Relaxed structures: PtPdNiSi3

In PtPdNiSi3, every Pd atom was replaced by Ge, Ru or Ir. Each began in the structure of PtPdNiSi3, and the atoms and the lattice relaxed within its symmetry.

PtPdNiSi3 (Pm), relaxed in PBEsol:
{"group": "Pm", "cell": {"a": 4.905, "b": 3.266, "c": 9.928, "beta": 90.05}, "sites": [["Ni", "1b", 0.6715, 0.5, 0.5079], ["Ni", "1b", 0.6723, 0.5, 0.8255], ["Pd", "1a", 0.3414, 0, 0.989], ["Pd", "1a", 0.3429, 0, 0.6686], ["Pt", "1a", 0.3315, 0, 0.3422], ["Pt", "1b", 0.6768, 0.5, 0.1653], ["Si", "1a", 0.8318, 0, 0.3464], ["Si", "1a", 0.8379, 0, 0.6677], ["Si", "1a", 0.8394, 0, 0.9865], ["Si", "1b", 0.1431, 0.5, 0.8296], ["Si", "1b", 0.1442, 0.5, 0.5049], ["Si", "1b", 0.1672, 0.5, 0.1664]]}

PtGeNiSi3 (Pm), relaxed in PBEsol:
{"group": "Pm", "cell": {"a": 4.948, "b": 3.529, "c": 10.274, "beta": 95.03}, "sites": [["Ge", "1a", 0.2145, 0, 0.9713], ["Ge", "1a", 0.3002, 0, 0.7342], ["Ni", "1b", 0.5885, 0.5, 0.6865], ["Ni", "1b", 0.8004, 0.5, 0.4748], ["Pt", "1a", 0.4321, 0, 0.3475], ["Pt", "1b", 0.7556, 0.5, 0.206], ["Si", "1a", 0.7152, 0, 0.0363], ["Si", "1a", 0.8511, 0, 0.6241], ["Si", "1a", 0.9595, 0, 0.3589], ["Si", "1b", 0.2474, 0.5, 0.1821], ["Si", "1b", 0.2942, 0.5, 0.4996], ["Si", "1b", 0.8413, 0.5, 0.8786]]}

PtIrNiSi3 (Pm), relaxed in PBEsol:
{"group": "Pm", "cell": {"a": 4.919, "b": 3.373, "c": 9.484, "beta": 90.14}, "sites": [["Ir", "1a", 0.333, 0, 0.3302], ["Ir", "1a", 0.3335, 0, 0.0202], ["Ni", "1b", 0.6767, 0.5, 0.1742], ["Ni", "1b", 0.6779, 0.5, 0.4939], ["Pt", "1a", 0.3329, 0, 0.6488], ["Pt", "1b", 0.6822, 0.5, 0.83], ["Si", "1a", 0.8299, 0, 0.3314], ["Si", "1a", 0.8358, 0, 0.0143], ["Si", "1a", 0.8394, 0, 0.6542], ["Si", "1b", 0.1407, 0.5, 0.1714], ["Si", "1b", 0.1432, 0.5, 0.488], ["Si", "1b", 0.1749, 0.5, 0.8434]]}

PtGeNiSi3 (Pm), held on the lattice of PtPdNiSi3, relaxed in r2SCAN:
{"group": "Pm", "cell": {"a": 4.896, "b": 3.299, "c": 9.969, "beta": 90.05}, "sites": [["Ge", "1a", 0.2353, 0, 0.7533], ["Ge", "1a", 0.3094, 0, 0.9899], ["Ni", "1b", 0.5269, 0.5, 0.6856], ["Ni", "1b", 0.7829, 0.5, 0.4797], ["Pt", "1a", 0.4315, 0, 0.3481], ["Pt", "1b", 0.7764, 0.5, 0.2033], ["Si", "1a", 0.8012, 0, 0.0215], ["Si", "1a", 0.8147, 0, 0.637], ["Si", "1a", 0.9627, 0, 0.357], ["Si", "1b", 0.2596, 0.5, 0.5052], ["Si", "1b", 0.2647, 0.5, 0.1725], ["Si", "1b", 0.8348, 0.5, 0.847]]}

PtGeNiSi3 (Pm), held on the lattice of PtPdNiSi3, relaxed in PBEsol:
{"group": "Pm", "cell": {"a": 4.905, "b": 3.266, "c": 9.927, "beta": 90.05}, "sites": [["Ge", "1a", 0.2321, 0, 0.7517], ["Ge", "1a", 0.3216, 0, 0.9885], ["Ni", "1b", 0.5278, 0.5, 0.6872], ["Ni", "1b", 0.7764, 0.5, 0.4782], ["Pt", "1a", 0.4293, 0, 0.3491], ["Pt", "1b", 0.7719, 0.5, 0.2027], ["Si", "1a", 0.8123, 0, 0.0224], ["Si", "1a", 0.8141, 0, 0.6345], ["Si", "1a", 0.9613, 0, 0.3557], ["Si", "1b", 0.2534, 0.5, 0.5087], ["Si", "1b", 0.2608, 0.5, 0.1743], ["Si", "1b", 0.8389, 0.5, 0.847]]}
